Relaxed structures from a DFT study of Pt on Si's site in Si3N4 (P63/m)

They can include metastable forms and reference structures, such as a clean host or a free molecule. Learned potentials proposed many of the starting structures, and made any amorphous part.

A periodic cell (N48PtSi35, charge -2), relaxed in r2SCAN:
84
Lattice="3.8028 -6.5866 5.8122 -7.6055 0 5.8122 -3.8028 -6.5866 -5.8122" pbc="T T T"
N -2.793 -8.731 -2.191
N -2.344 -4.609 -2.156
N -6.321 -6.491 -2.145
N -1.16 -11 -0.91
Si -6.146 -5.446 -0.763
Si -3.561 -9.297 -0.733
N -5.168 -8.593 -0.733
N -9.012 -6.785 -0.747
N -1.397 -6.79 -0.731
Si -1.551 -5.073 -0.713
N -4.713 -4.488 -0.687
N -1.355 -1.96 -0.734
N -7.603 -8.77 0.692
N -2.779 -8.754 0.718
N 0.082 -8.663 0.667
Si -6.002 -8.111 0.711
Si -1.349 -7.755 0.715
Si -8.978 -7.711 0.716
N -6.176 -6.39 0.715
N -2.363 -4.604 0.744
Si -3.962 -3.949 0.731
N -3.789 -2.225 0.738
Si -2.21 -1.526 0.714
Pt -0.2 -10.588 1.193
N -3.927 -10.991 2.121
Si -2.632 -12.115 2.215
Si -3.591 -9.291 2.159
N -5.174 -8.559 2.163
N -9.008 -6.77 2.171
N -1.407 -6.797 2.177
Si -6.18 -5.452 2.171
Si 1.416 -5.432 2.177
Si -1.553 -5.079 2.187
Si -9.126 -5.015 2.166
N -4.77 -4.459 2.171
N -7.512 -4.387 2.227
N 0.029 -4.389 2.187
Si -7.36 -2.679 2.178
Si 0.225 -2.671 2.175
N -1.371 -1.988 2.169
N -1.42 -11.067 2.594
N -6.245 -11.202 3.619
Si -7.849 -10.504 3.646
Si -0.159 -10.525 3.588
N -7.595 -8.775 3.593
N -2.78 -8.752 3.599
Si -6.001 -8.122 3.626
Si 1.591 -8.117 3.614
Si -1.365 -7.758 3.62
Si -8.972 -7.736 3.623
N -6.175 -6.394 3.626
N 1.351 -6.418 3.594
N -2.416 -4.631 3.625
Si -4.002 -3.943 3.615
N -6.564 -2.177 3.636
N -3.809 -2.24 3.609
Si -2.218 -1.583 3.635
Si -5.164 -1.162 3.629
N 0.007 -8.788 3.689
Si -5.323 -11.625 5.037
N -3.706 -10.986 4.988
Si 1.372 -5.434 5.05
Si -3.555 -9.273 5.053
N -5.112 -8.529 5.056
N -1.428 -6.812 5.081
Si -6.201 -5.437 5.074
Si -1.605 -5.089 5.083
N -7.57 -4.389 5.107
N -4.821 -4.401 5.053
N -0.038 -4.412 5.083
Si -7.38 -2.671 5.083
N -5.898 -11.035 6.485
N -2.758 -8.789 6.524
Si -5.95 -8.1 6.52
Si -1.362 -7.768 6.524
N -6.128 -6.362 6.523
N 1.331 -6.406 6.53
N -2.486 -4.654 6.504
Si -4.033 -3.898 6.509
N -6.574 -2.161 6.535
N -4.813 -4.392 7.946
N -5.122 -8.534 7.994
N -1.417 -6.808 7.976
Si -1.684 -5.081 7.969

A periodic cell (N48PtSi35, charge -4), relaxed in r2SCAN:
84
Lattice="3.8028 -6.5866 5.8122 -7.6055 0 5.8122 -3.8028 -6.5866 -5.8122" pbc="T T T"
N -2.785 -8.71 -2.155
N -6.204 -6.394 -2.167
N -2.463 -4.659 -2.091
N -1.158 -10.936 -0.857
N -8.75 -6.826 -0.899
Si -3.583 -9.262 -0.707
N -5.186 -8.554 -0.712
N -1.408 -6.791 -0.655
Si -6.276 -5.421 -0.723
Si -1.597 -5.08 -0.693
N -4.854 -4.403 -0.675
N -1.355 -1.929 -0.727
N -7.643 -8.703 0.726
N -2.807 -8.737 0.748
Si -6.051 -8.088 0.742
Si -9.081 -7.453 0.74
N -6.194 -6.36 0.743
N -10.058 -5.851 0.732
Si -4.028 -3.923 0.742
N -3.786 -2.203 0.718
Si -2.202 -1.484 0.728
N 0.054 -8.604 0.784
Si -1.368 -7.761 0.773
N -2.427 -4.606 0.769
Si -2.405 -11.982 2.2
N -3.854 -10.996 2.173
Si -3.592 -9.289 2.188
N -5.176 -8.537 2.192
N -1.448 -6.777 2.217
Si -6.303 -5.418 2.191
Si 1.406 -5.381 2.196
Si -9.315 -5.103 2.167
Si -1.581 -5.06 2.205
N -7.671 -4.363 2.18
N -4.854 -4.413 2.191
N 0 -4.351 2.197
Si -7.406 -2.667 2.189
Si 0.243 -2.626 2.186
N -1.358 -1.946 2.179
N -1.16 -10.921 2.343
N -8.742 -6.804 2.376
N -3.759 -2.247 3.546
N -6.282 -11.306 3.577
Si -0.236 -10.509 3.637
N -2.795 -8.76 3.643
Si 1.584 -8.072 3.633
Si -1.38 -7.757 3.637
N 1.34 -6.367 3.622
N -2.441 -4.636 3.644
Si -4.018 -3.929 3.623
N -6.554 -2.188 3.632
Si -2.202 -1.511 3.639
Si -5.119 -1.191 3.577
Si -7.817 -10.514 3.68
N -7.539 -8.809 3.701
N 0.01 -8.774 3.685
Si -5.992 -8.074 3.66
Si -8.906 -7.77 3.719
N -6.171 -6.342 3.658
Si -5.501 -11.712 5.114
N -3.863 -10.965 5.1
Si -3.609 -9.266 5.093
N -5.101 -8.419 5.095
N -1.437 -6.798 5.085
Si -6.211 -5.391 5.105
Si 1.384 -5.388 5.082
Si -1.619 -5.069 5.102
N -7.61 -4.362 5.115
N -4.827 -4.352 5.081
N -0.05 -4.384 5.102
Si -7.37 -2.639 5.102
N -2.769 -8.792 6.542
Si -1.377 -7.768 6.511
N 1.386 -6.362 6.542
N -2.473 -4.614 6.53
Si -4.038 -3.812 6.545
N -6.567 -2.124 6.548
Pt -7.066 -10.582 6.562
Si -5.992 -8.062 6.558
N -6.132 -6.299 6.553
N -1.406 -6.827 7.934
N -5.103 -8.418 8.026
Si -1.627 -5.104 7.977
N -4.833 -4.337 7.976

A periodic cell (N96PtSi71), relaxed in r2SCAN:
168
Lattice="0 13.1731 0 11.4083 6.5866 0 -3.8028 6.5866 -11.6244" pbc="T T T"
N 7.735 17.958 -10.987
N -2.399 8.708 -10.896
N 3.782 10.949 -10.899
N 1.028 10.979 -10.903
Si 5.372 11.615 -10.9
Si -2.035 11.804 -10.922
Si 2.419 12.008 -10.903
N 5.095 13.31 -10.902
N -2.244 13.503 -10.903
N 1.352 15.137 -10.903
Si -0.215 15.877 -10.9
Pt 7.14 16.176 -10.867
N 5.027 17.432 -10.9
N -2.782 17.608 -10.901
N 0.014 17.59 -10.903
Si 1.612 18.247 -10.899
Si -1.378 18.636 -10.901
Si 6.225 18.756 -10.917
N 1.402 19.964 -10.898
N 5.184 21.756 -10.899
Si 3.577 22.415 -10.899
N -1.423 6.409 -9.451
Si -1.627 8.146 -9.456
N -1.328 11.255 -9.454
Si 2.183 14.676 -9.451
N 3.782 15.334 -9.46
N 2.487 17.799 -9.466
N -0.007 8.78 -9.44
Si 0.225 10.488 -9.447
N 6.219 11.196 -9.438
N 2.367 12.953 -9.446
Si 5.11 14.214 -9.422
Si -2.395 14.378 -9.436
N -1.013 15.409 -9.429
Si 4.046 17.026 -9.433
N 6.139 19.592 -9.43
Si 1.366 20.909 -9.444
Si 6.016 21.325 -9.437
N 2.782 21.907 -9.446
N 7.613 21.977 -9.445
Si 7.818 23.697 -9.448
N 6.577 15.008 -9.305
N 7.583 17.512 -8.063
Si -1.376 5.45 -8.003
N -2.405 8.58 -7.972
Si 3.578 9.24 -7.993
N 3.784 10.947 -7.994
N 1.024 10.979 -7.99
Si -2.224 11.639 -8.021
Si 5.372 11.614 -7.974
Si 2.418 12.006 -7.989
N -2.413 13.373 -8.015
N 1.37 15.143 -7.994
Si 7.379 15.755 -7.988
Si -0.2 15.875 -7.984
N 4.835 17.547 -7.992
N 0.019 17.587 -7.999
Si 1.619 18.243 -8.003
Si 6.219 18.586 -8.002
N 1.413 19.961 -7.993
N 5.18 21.748 -7.985
N 8.628 24.183 -7.992
N 5.081 13.308 -7.939
N -1.388 11.194 -6.562
N 6.198 19.54 -6.553
Si 8.989 20.904 -6.555
N -1.404 6.38 -6.539
Si 1.38 7.733 -6.537
Si -1.582 8.105 -6.536
N 2.786 8.742 -6.537
N 0.007 8.778 -6.532
Si 0.204 10.495 -6.544
Si 7.82 10.495 -6.542
N 6.23 11.185 -6.529
N 2.371 12.957 -6.538
Si 5.162 14.299 -6.527
Si 2.203 14.682 -6.542
N -1.021 15.349 -6.548
N 6.584 15.298 -6.516
N 3.795 15.357 -6.538
Si 4.012 17.067 -6.538
N 2.436 17.79 -6.543
Si 6.019 21.272 -6.543
N 7.61 21.949 -6.549
N -0.001 4.382 -5.082
Si 1.592 5.06 -5.088
Si -1.379 5.427 -5.093
N 1.409 6.785 -5.084
N 5.178 8.547 -5.093
Si 3.593 9.253 -5.092
N 1.012 10.997 -5.091
N 3.8 10.969 -5.086
N 8.628 10.991 -5.089
Si 5.394 11.642 -5.076
Si 2.416 12.013 -5.084
N 5.198 13.361 -5.068
N 1.376 15.142 -5.092
N 8.986 15.14 -5.086
Si -0.212 15.836 -5.092
Si 7.395 15.826 -5.084
N 7.599 17.548 -5.106
N 4.819 17.574 -5.093
Si 9.192 18.228 -5.105
Si 6.22 18.593 -5.095
N 9.008 19.952 -5.109
N -1.017 15.315 -3.651
N 10.031 17.78 -3.65
N 2.426 4.618 -3.632
N 6.182 6.371 -3.645
Si 1.382 7.741 -3.634
Si 6.011 8.095 -3.641
N 0.004 8.783 -3.631
N 2.784 8.766 -3.636
N 7.602 8.769 -3.645
Si 0.212 10.501 -3.636
Si 7.82 10.48 -3.642
N 6.242 11.198 -3.626
N 2.393 12.972 -3.637
N 9.994 12.963 -3.638
Si 5.183 14.319 -3.629
Si 2.216 14.696 -3.639
Si 9.82 14.695 -3.638
N 6.589 15.329 -3.633
N 3.808 15.364 -3.639
Si 4.012 17.079 -3.639
Si 8.977 20.894 -3.65
Si -0.218 2.623 -2.181
N -0.013 4.37 -2.152
Si 1.588 5.067 -2.177
Si 6.223 5.422 -2.192
N 1.396 6.8 -2.173
N 5.175 8.557 -2.19
Si 3.602 9.289 -2.197
N 1.023 11.013 -2.185
N 3.823 11.002 -2.175
N 8.644 10.963 -2.19
Si 5.424 11.659 -2.169
Si 2.427 12.04 -2.175
Si 10.022 12.014 -2.191
N 5.218 13.375 -2.174
N 1.394 15.175 -2.198
N 8.983 15.177 -2.198
Si 7.381 15.835 -2.183
N 7.591 17.544 -2.184
N 4.839 17.56 -2.197
Si 9.181 18.207 -2.2
N 8.924 19.912 -2.227
N 2.495 4.676 -0.753
N 10.375 8.488 -0.845
N 9.905 13.019 -0.766
Si 4.04 3.9 -0.74
N 6.169 6.368 -0.736
Si 8.92 7.642 -0.743
Si 1.405 7.798 -0.745
Si 5.986 8.091 -0.731
N 7.584 8.749 -0.722
N 0.004 8.806 -0.732
N 2.79 8.825 -0.749
Si 7.853 10.44 -0.749
Si 0.213 10.525 -0.73
N 6.294 11.214 -0.708
N 2.378 12.998 -0.726
Si 5.17 14.323 -0.726
Si 2.176 14.737 -0.715
Si 9.811 14.748 -0.746
N 6.585 15.325 -0.728
N 3.797 15.367 -0.736
N 10.023 17.785 -0.736

A periodic cell (N96PtSi71, charge +2), relaxed in r2SCAN:
168
Lattice="0 13.1731 0 11.4083 6.5866 0 -3.8028 6.5866 -11.6244" pbc="T T T"
N -2.411 8.627 -10.899
N 1.02 10.989 -10.901
N 3.794 10.967 -10.899
Si 5.388 11.624 -10.9
Si -2.054 11.757 -10.905
Si 2.422 12.011 -10.902
N 5.157 13.347 -10.9
N -2.35 13.436 -10.905
N 1.35 15.135 -10.905
Si -0.222 15.864 -10.905
Pt 7.203 16.045 -10.892
N 4.984 17.423 -10.898
N -2.777 17.595 -10.9
N 0.01 17.577 -10.9
N 7.649 17.833 -10.911
Si 1.603 18.245 -10.897
Si -1.377 18.617 -10.899
Si 6.146 18.745 -10.899
N 1.404 19.965 -10.895
N 5.177 21.747 -10.895
Si 3.58 22.43 -10.894
Si 2.172 14.677 -9.453
N 3.771 15.348 -9.459
N 2.474 17.807 -9.46
N -1.424 6.394 -9.446
Si -1.594 8.111 -9.41
N -0.008 8.78 -9.447
N 2.778 8.755 -9.443
Si 0.229 10.492 -9.442
N -1.35 11.225 -9.446
N 6.23 11.201 -9.443
N 2.39 12.96 -9.45
Si 5.081 14.247 -9.428
Si -2.42 14.363 -9.434
N -1.022 15.372 -9.447
Si 4.021 17.042 -9.421
N 6.133 19.584 -9.425
Si 1.38 20.909 -9.443
Si 6.005 21.327 -9.431
N 7.602 21.969 -9.447
Si 7.823 23.688 -9.446
N 6.571 15.134 -9.285
Si -1.377 5.435 -7.989
N -2.404 8.569 -7.961
Si 3.582 9.255 -7.988
N 1.022 10.989 -7.992
N 3.796 10.966 -7.996
Si 5.39 11.618 -7.981
Si -2.213 11.654 -7.997
Si 2.421 12.011 -7.992
N 5.161 13.345 -7.964
N -2.411 13.376 -8.008
N 1.368 15.141 -7.999
Si -0.208 15.86 -7.998
N 4.834 17.549 -7.99
N 7.595 17.538 -8.05
N 0.015 17.575 -8.006
Si 1.61 18.246 -7.996
Si 6.214 18.595 -7.984
N 1.412 19.964 -7.994
N 5.175 21.747 -7.98
N 8.63 24.173 -7.991
Si 7.42 15.811 -7.918
N -1.381 11.197 -6.552
Si 2.209 14.683 -6.55
N -1.022 15.347 -6.559
N -1.403 6.376 -6.533
Si 1.388 7.736 -6.537
Si -1.571 8.098 -6.513
N 0.011 8.779 -6.536
N 2.787 8.753 -6.537
Si 0.211 10.496 -6.54
Si 7.819 10.494 -6.54
N 6.234 11.195 -6.532
N 2.393 12.961 -6.546
Si 5.174 14.315 -6.516
N 6.589 15.322 -6.5
N 3.801 15.359 -6.545
Si 4.011 17.072 -6.531
N 2.436 17.79 -6.543
N 6.193 19.544 -6.544
Si 8.985 20.911 -6.549
Si 6.015 21.276 -6.536
N 7.607 21.951 -6.544
N 0.004 4.384 -5.082
Si 1.595 5.066 -5.09
Si -1.38 5.422 -5.085
N 1.412 6.788 -5.086
N 5.177 8.547 -5.087
Si 3.594 9.255 -5.088
N 1.016 10.998 -5.09
N 3.805 10.97 -5.086
N 8.628 10.988 -5.087
Si 5.396 11.644 -5.078
Si 2.423 12.011 -5.091
N 5.208 13.366 -5.072
N 1.379 15.142 -5.102
N 8.986 15.137 -5.074
Si -0.205 15.842 -5.117
Si 7.401 15.837 -5.057
N 4.819 17.579 -5.087
N 7.604 17.554 -5.096
Si 9.196 18.233 -5.095
Si 6.222 18.596 -5.087
N 9.01 19.956 -5.104
Si 2.229 14.684 -3.663
N -1.016 15.325 -3.674
Si 8.978 20.904 -3.658
N 2.424 4.613 -3.631
N 6.195 6.373 -3.636
Si 1.383 7.741 -3.639
Si 6.01 8.097 -3.638
N 0.003 8.778 -3.629
N 2.783 8.763 -3.635
N 7.604 8.773 -3.636
Si 0.215 10.496 -3.637
Si 7.817 10.486 -3.642
N 6.241 11.201 -3.624
N 2.398 12.963 -3.641
N 9.997 12.959 -3.627
Si 5.187 14.32 -3.626
Si 9.821 14.69 -3.627
N 6.588 15.337 -3.618
N 3.812 15.366 -3.638
Si 4.012 17.081 -3.636
N 10.035 17.782 -3.643
Si -0.183 2.645 -2.256
Si 1.591 5.072 -2.186
Si 6.223 5.424 -2.187
N 1.395 6.793 -2.178
N 5.17 8.553 -2.188
Si 3.593 9.273 -2.192
N 1.024 11.002 -2.185
N 3.818 10.988 -2.168
N 8.64 10.962 -2.182
Si 5.412 11.658 -2.174
Si 2.426 12.022 -2.185
Si 10.018 12.01 -2.188
N 5.215 13.377 -2.17
N 1.399 15.157 -2.214
N 8.98 15.163 -2.185
Si 7.386 15.842 -2.172
N 4.826 17.573 -2.186
N 7.598 17.554 -2.179
Si 9.194 18.206 -2.194
N 8.969 19.934 -2.209
N -0.007 4.371 -2.134
N 10.374 8.561 -0.884
Si 1.384 7.778 -0.751
Si 7.824 10.455 -0.752
Si 2.209 14.697 -0.764
Si 4.033 3.905 -0.736
N 2.455 4.639 -0.738
N 6.191 6.373 -0.732
Si 8.886 7.664 -0.746
Si 5.974 8.091 -0.732
N -0.003 8.796 -0.726
N 2.782 8.787 -0.739
N 7.573 8.761 -0.72
Si 0.218 10.515 -0.73
N 6.277 11.221 -0.71
N 2.378 12.98 -0.728
N 9.931 12.999 -0.746
Si 5.182 14.322 -0.723
Si 9.808 14.741 -0.735
N 6.581 15.341 -0.72
N 3.795 15.367 -0.727
N 10.033 17.787 -0.733

A periodic cell (N96PtSi71, charge -2), relaxed in r2SCAN:
168
Lattice="0 13.1731 0 11.4083 6.5866 0 -3.8028 6.5866 -11.6244" pbc="T T T"
N 7.697 17.863 -11.104
N -2.302 8.635 -10.857
N 1.03 10.968 -10.901
N 3.783 10.95 -10.899
Si 5.368 11.641 -10.912
Si -2.141 11.737 -10.931
Si 2.414 12.004 -10.904
N 5.086 13.329 -10.939
N -2.276 13.471 -10.901
N 1.338 15.126 -10.898
Si -0.223 15.871 -10.9
N 4.898 17.524 -10.886
N -2.794 17.609 -10.895
N 0.001 17.582 -10.904
Si 1.603 18.235 -10.901
Si -1.384 18.634 -10.894
Si 6.249 18.666 -10.931
N 1.408 19.957 -10.896
N 5.19 21.754 -10.898
Si 3.59 22.414 -10.9
Pt 7.251 15.987 -10.537
N -1.342 11.242 -9.458
Si 2.19 14.679 -9.453
N 3.786 15.338 -9.453
N 2.446 17.778 -9.452
N -1.392 6.386 -9.431
Si -1.566 8.129 -9.429
N 0.044 8.778 -9.41
Si 0.214 10.492 -9.445
N 6.205 11.21 -9.437
N 2.364 12.95 -9.447
Si 5.09 14.175 -9.416
Si -2.406 14.359 -9.443
N -1.024 15.399 -9.437
Si 4.029 17.048 -9.448
N 6.156 19.569 -9.442
Si 1.39 20.898 -9.439
Si 6.02 21.289 -9.445
N 2.808 21.885 -9.449
N 7.608 21.975 -9.443
Si 7.801 23.698 -9.443
N 6.626 14.711 -9.147
Si 7.423 15.751 -8.068
Si -1.379 5.438 -7.989
N -2.347 8.591 -7.957
Si 3.586 9.22 -7.993
N 3.769 10.922 -7.993
N 1.02 10.987 -7.987
Si -2.229 11.638 -8.021
Si 5.348 11.608 -7.97
Si 2.421 12.006 -7.985
N -2.408 13.378 -8.01
N 1.374 15.138 -7.993
Si -0.201 15.86 -7.996
N 7.589 17.543 -7.969
N 0.01 17.572 -7.989
N 4.827 17.554 -7.999
Si 1.607 18.229 -7.993
Si 6.225 18.587 -8.003
N 1.423 19.95 -7.984
N 5.188 21.736 -7.988
N 8.618 24.181 -7.987
N 4.958 13.27 -7.911
N -1.379 11.205 -6.554
N -1.018 15.343 -6.564
Si 8.989 20.905 -6.553
N -1.399 6.377 -6.531
Si 1.385 7.728 -6.532
Si -1.572 8.105 -6.523
N 2.794 8.731 -6.534
N 0.02 8.777 -6.51
Si 0.203 10.497 -6.542
Si 7.814 10.496 -6.537
N 6.222 11.184 -6.53
N 2.352 12.957 -6.531
Si 5.183 14.306 -6.544
Si 2.214 14.684 -6.54
N 6.601 15.311 -6.528
N 3.804 15.359 -6.537
Si 4.021 17.067 -6.543
N 2.438 17.783 -6.538
N 6.183 19.546 -6.546
Si 6.017 21.27 -6.54
N 7.608 21.951 -6.543
N 0.002 4.384 -5.105
Si 1.594 5.057 -5.084
Si -1.377 5.426 -5.085
N 1.412 6.783 -5.079
N 5.18 8.556 -5.088
Si 3.593 9.256 -5.09
N 1.012 10.993 -5.085
N 3.792 10.974 -5.09
N 8.62 11.001 -5.087
Si 5.386 11.651 -5.079
Si 2.408 12.018 -5.079
N 5.202 13.368 -5.071
N 1.384 15.149 -5.095
N 8.992 15.149 -5.079
Si -0.208 15.837 -5.111
Si 7.392 15.828 -5.098
N 4.821 17.572 -5.091
N 7.6 17.553 -5.085
Si 9.19 18.235 -5.102
Si 6.221 18.594 -5.094
N 9.002 19.958 -5.104
N -1.008 15.331 -3.694
N 2.433 4.62 -3.633
N 6.177 6.374 -3.643
Si 1.378 7.739 -3.629
Si 6.015 8.1 -3.635
N 0.002 8.783 -3.626
N 2.777 8.769 -3.639
N 7.604 8.78 -3.638
Si 0.207 10.5 -3.632
Si 7.813 10.495 -3.633
N 6.223 11.191 -3.632
N 2.384 12.975 -3.632
N 9.99 12.972 -3.642
Si 5.182 14.322 -3.63
Si 2.197 14.704 -3.623
Si 9.816 14.696 -3.632
N 6.589 15.331 -3.634
N 3.8 15.36 -3.637
Si 4.011 17.075 -3.637
N 10.03 17.785 -3.647
Si 8.997 20.912 -3.64
Si -0.257 2.669 -2.183
N -0.009 4.401 -2.237
Si 1.581 5.064 -2.172
Si 6.22 5.423 -2.191
N 1.409 6.803 -2.173
N 5.157 8.548 -2.192
Si 3.591 9.284 -2.194
N 1.016 11.008 -2.18
N 3.811 10.996 -2.183
N 8.606 11.015 -2.193
Si 5.414 11.652 -2.168
Si 2.42 12.035 -2.173
Si 10.019 12.021 -2.186
N 5.217 13.371 -2.177
N 1.368 15.168 -2.181
N 8.983 15.178 -2.193
Si 7.383 15.836 -2.184
N 7.587 17.544 -2.179
N 4.84 17.555 -2.198
Si 9.173 18.224 -2.199
N 8.918 19.916 -2.23
N 10.199 8.766 -0.953
N 2.495 4.667 -0.754
Si 8.949 7.728 -0.769
N 9.901 13.013 -0.761
Si 4.03 3.898 -0.739
N 6.148 6.362 -0.735
Si 1.395 7.776 -0.734
Si 5.972 8.087 -0.729
N 0.001 8.801 -0.729
N 2.78 8.816 -0.744
N 7.54 8.755 -0.722
Si 7.855 10.443 -0.733
Si 0.204 10.519 -0.726
N 6.262 11.199 -0.715
N 2.385 12.985 -0.727
Si 5.176 14.32 -0.726
Si 2.178 14.731 -0.704
Si 9.81 14.724 -0.74
N 6.594 15.32 -0.726
N 3.809 15.36 -0.748
N 10.02 17.787 -0.74

A periodic cell (N96PtSi71, charge -4), relaxed in r2SCAN:
168
Lattice="0 13.1731 0 11.4083 6.5866 0 -3.8028 6.5866 -11.6244" pbc="T T T"
Pt 7.2 15.33 -11.486
N -2.25 8.543 -10.894
N 3.786 10.938 -10.896
N 1.027 10.955 -10.893
Si -2.242 11.655 -10.897
Si 5.362 11.662 -10.885
Si 2.415 11.993 -10.897
N -2.292 13.434 -10.893
N 1.27 15.079 -10.875
Si -0.248 15.876 -10.887
N -2.779 17.608 -10.897
N 0.009 17.578 -10.902
N 4.793 17.64 -10.889
N 7.634 17.702 -10.875
Si 1.641 18.205 -10.943
Si -1.364 18.637 -10.909
Si 6.259 18.58 -10.897
N 1.433 19.947 -10.91
N 5.197 21.742 -10.895
Si 3.603 22.405 -10.901
N 5.024 13.323 -10.846
Si -1.575 8.109 -9.458
Si 2.181 14.682 -9.457
Si 4.025 17.073 -9.474
Si 1.392 20.891 -9.454
Si 7.813 23.686 -9.451
N -1.378 6.369 -9.429
N 0.04 8.768 -9.403
Si 0.206 10.483 -9.443
N -1.343 11.234 -9.434
N 6.221 11.199 -9.438
N 2.348 12.948 -9.445
Si -2.414 14.339 -9.441
Si 5.149 14.318 -9.417
N -1.05 15.406 -9.417
N 3.749 15.363 -9.427
N 2.419 17.771 -9.446
N 6.167 19.573 -9.429
Si 6.02 21.274 -9.44
N 2.811 21.889 -9.447
N 7.606 21.968 -9.44
N 6.49 15.258 -9.291
Si -1.373 5.431 -7.993
N -2.402 8.57 -7.99
Si 3.596 9.241 -7.998
N 1.023 10.98 -7.981
N 3.786 10.952 -8.003
Si -2.222 11.647 -8.005
Si 5.371 11.644 -7.991
Si 2.415 12.009 -7.998
N -2.391 13.388 -7.981
N 1.357 15.129 -7.992
Si 7.378 15.816 -8.04
Si -0.213 15.854 -7.976
N 0.006 17.563 -7.972
N 4.805 17.605 -7.996
N 7.604 17.555 -7.959
Si 1.602 18.228 -8.001
Si 6.228 18.594 -8.008
N 1.424 19.954 -7.988
N 5.189 21.742 -7.98
N 8.619 24.184 -7.993
N 5.111 13.332 -7.948
Si -1.59 8.113 -6.551
Si 2.231 14.695 -6.56
Si 4.024 17.087 -6.553
N -1.395 6.386 -6.543
Si 1.383 7.736 -6.541
N 2.796 8.742 -6.541
N 0.009 8.782 -6.523
Si 0.202 10.502 -6.537
Si 7.812 10.507 -6.546
N -1.373 11.224 -6.53
N 6.218 11.187 -6.546
N 2.381 12.964 -6.55
Si 5.207 14.329 -6.548
N 6.615 15.334 -6.509
N -1.01 15.352 -6.524
N 3.82 15.371 -6.549
N 2.434 17.788 -6.537
N 6.202 19.555 -6.539
Si 8.998 20.918 -6.519
Si 6.025 21.277 -6.534
N 7.613 21.962 -6.531
N 0.01 4.389 -5.102
Si 1.6 5.064 -5.081
Si -1.365 5.438 -5.089
N 1.418 6.795 -5.084
N 5.188 8.553 -5.078
Si 3.601 9.257 -5.093
N 1.011 11.008 -5.085
N 3.787 10.974 -5.12
N 8.618 11.03 -5.111
Si 5.377 11.652 -5.099
Si 2.415 12.023 -5.098
N 5.225 13.374 -5.088
N 1.417 15.158 -5.117
N 9.003 15.166 -5.089
Si -0.179 15.834 -5.065
Si 7.411 15.852 -5.087
N 4.832 17.593 -5.096
N 7.614 17.574 -5.067
Si 9.199 18.268 -5.074
Si 6.233 18.612 -5.086
N 9.012 19.989 -5.056
N 6.182 11.166 -3.668
N 2.408 12.97 -3.656
N 10.043 13.004 -3.665
Si 2.244 14.709 -3.655
N 3.849 15.364 -3.681
N 2.455 4.64 -3.638
N 6.202 6.388 -3.63
Si 1.386 7.75 -3.629
Si 6.038 8.121 -3.611
N 0.015 8.803 -3.633
N 2.779 8.782 -3.648
N 7.626 8.821 -3.606
Si 0.21 10.518 -3.626
Si 7.8 10.557 -3.649
Si 5.215 14.318 -3.637
Si 9.834 14.711 -3.642
N -0.936 15.315 -3.639
N 6.618 15.341 -3.628
Si 4.025 17.08 -3.643
N 10.035 17.803 -3.623
Si 9.038 20.962 -3.571
N 8.499 11.245 -2.272
N 0.009 4.449 -2.243
Si 1.594 5.075 -2.17
Si 6.219 5.423 -2.18
N 1.44 6.818 -2.177
N 5.133 8.518 -2.185
Si 3.586 9.281 -2.188
N 1.02 11.02 -2.182
N 3.815 10.985 -2.208
Si 5.439 11.625 -2.16
Si 2.44 12.03 -2.192
Si 10.021 12.05 -2.195
N 5.246 13.36 -2.194
N 1.462 15.211 -2.246
N 9.007 15.168 -2.188
Si 7.415 15.845 -2.176
N 4.836 17.563 -2.197
N 7.608 17.563 -2.172
Si 9.194 18.265 -2.163
N 9.001 19.963 -2.157
Si -0.231 2.711 -2.052
N 9.597 9.344 -1.223
Si 8.055 10.326 -0.785
N 2.426 12.967 -0.756
N 3.848 15.359 -0.776
Si 4.014 3.896 -0.734
N 2.464 4.652 -0.732
N 6.112 6.337 -0.725
Si 1.395 7.762 -0.718
Si 8.978 7.79 -0.683
Si 5.923 8.064 -0.699
N 0.008 8.804 -0.726
N 2.764 8.822 -0.739
Si 0.208 10.524 -0.722
N 6.27 11.137 -0.744
N 9.986 12.995 -0.738
Si 5.199 14.312 -0.741
Si 2.207 14.715 -0.747
Si 9.83 14.692 -0.727
N 6.619 15.315 -0.733
N 10.024 17.794 -0.711
N 7.455 8.694 -0.627
